Relaxed structures: BiSbSeTe2

In a sheet of BiSbSeTe2, a fraction x of the Se atoms was replaced by S. Every composition used one cell of 20 atoms with 4 of these sites, and the atoms and the in-plane lattice relaxed.

A sheet of Bi4Sb4Se3STe8, relaxed in PBEsol (GPAW):
20
Lattice="8.3918 0 0 -4.1959 7.2675 0 0 0 20.2775" pbc="T T F"
Se 6.294 1.21 6.474
Se 0.001 4.846 6.474
Se 4.194 4.846 6.474
S 2.098 1.211 6.657
Bi 0.021 2.411 7.984
Bi 4.175 2.411 7.984
Bi -2.098 6.08 7.984
Bi 2.098 6.056 7.968
Te -2.098 3.634 10.07
Te 2.098 3.637 10.093
Te 0.003 7.266 10.093
Te 4.193 7.266 10.093
Sb 2.098 1.211 12.059
Sb 6.294 1.214 12.067
Sb -0.003 4.843 12.067
Sb 4.199 4.843 12.067
Te -0.001 2.423 13.784
Te 4.197 2.423 13.784
Te -2.098 6.055 13.784
Te 2.098 6.056 13.78

A sheet of Bi2Sb2SeSTe4, relaxed in PBEsol (GPAW):
20
Lattice="8.3726 -0.0008 0 -4.187 7.2521 0 0 0 20.2565" pbc="T T F"
Se 2.09 1.206 6.448
Se -0.004 4.833 6.448
S 6.281 1.209 6.632
S 4.188 4.835 6.632
Bi -0.022 2.405 7.947
Bi -2.115 6.031 7.947
Bi 4.205 2.428 7.963
Bi 2.112 6.054 7.963
Te 0.003 0.002 10.079
Te -2.091 3.628 10.079
Te 2.091 3.624 10.056
Te -0.003 7.25 10.056
Sb 6.277 1.207 12.044
Sb 4.184 4.833 12.044
Sb 2.096 1.21 12.053
Sb 0.003 4.836 12.053
Te 0.002 2.418 13.77
Te 4.186 2.417 13.773
Te -2.092 6.044 13.77
Te 2.092 6.043 13.773

A sheet of Bi4Sb4SeS3Te8, relaxed in PBEsol (GPAW):
20
Lattice="8.3543 0 0 -4.1771 7.235 0 0 0 20.2355" pbc="T T F"
Se 0 4.823 6.422
S 2.084 1.203 6.607
S 6.27 1.203 6.607
S 4.177 4.828 6.607
Bi 0 2.388 7.926
Bi 4.177 2.412 7.942
Bi -2.109 6.041 7.926
Bi 2.109 6.041 7.926
Te -2.087 3.619 10.041
Te 2.087 3.619 10.041
Te 0 7.233 10.041
Te 0 0 10.064
Sb 2.091 1.207 12.031
Sb 6.263 1.207 12.031
Sb 0 4.823 12.041
Sb 4.177 4.82 12.031
Te 0 2.413 13.76
Te 4.177 2.412 13.764
Te -2.088 6.029 13.76
Te 2.088 6.029 13.76

A sheet of BiSbSTe2, relaxed in PBEsol (GPAW):
20
Lattice="8.3362 0 0 -4.1681 7.2194 0 0 0 20.2146" pbc="T T F"
S 2.084 1.203 6.583
S 6.252 1.203 6.583
S 0 4.813 6.583
S 4.168 4.813 6.583
Bi 0 2.406 7.905
Bi 4.168 2.406 7.905
Bi -2.084 6.016 7.905
Bi 2.084 6.016 7.905
Te 0 0 10.026
Te 4.168 0 10.026
Te -2.084 3.61 10.026
Te 2.084 3.61 10.026
Sb 2.084 1.203 12.017
Sb 6.252 1.203 12.017
Sb 0 4.813 12.017
Sb 4.168 4.813 12.017
Te 0 2.406 13.749
Te 4.168 2.406 13.749
Te -2.084 6.016 13.749
Te 2.084 6.016 13.749
